Tetragonal MgPd4Zn4 from first principles

MgPd4Zn4 was built from MgPd4Au4 (I4/mmm) by replacing Au by Zn.

Method
Structure relaxed by r2SCAN in the program VASP. Relaxed separately: the machine-learned potential PET-OMat-S.

Computing times, on virtual CPUs of a shared Intel Xeon server
Method | k-points | One run
r2SCAN (VASP) | 9×9×9 | not given
r2SCAN (GPAW) | 9×9×9 | 50 min on 8 CPUs
PET-OMat-S | n/a | under 1 s on 1 CPU
One run is the wall time to compute the 9-atom cell from scratch, at fixed geometry with those k-points, plus any analysis of its bands, orbitals and charges, which differs between methods.

The density of states is a broadened average over interpolated bands, and can be 20% or more from the value at the Fermi level itself.

Structure
The crystal is tetragonal (I4/mmm). Its primitive cell in fractional coordinates:
a, b, c = 6.094, 6.094, 6.094 Å; α, β, γ = 95.95°, 95.95°, 142.45°
Mg 0 0 0
Pd 0 0.3193 0.3193
Pd 0 0.6807 0.6807
Pd 0.3193 0 0.3193
Pd 0.6807 0 0.6807
Zn 0.3267 0.3267 0.6534
Zn 0.6733 0.6733 0.3466
Zn 0.3267 0.6733 0
Zn 0.6733 0.3267 0

Properties
Property | r2SCAN | PET-OMat-S
Formation energy (eV/atom) | −0.462 | −0.454
Volume per atom (Å³) | 14.51 | 14.99
Bulk modulus (GPa) | n/a | 115
Density of states at E_F (states/eV per atom) | 0.38 | n/a

It has no band gap in r2SCAN.

Stability
At 0 K, PET-OMat-S finds no imaginary vibration in a supercell of 72 atoms.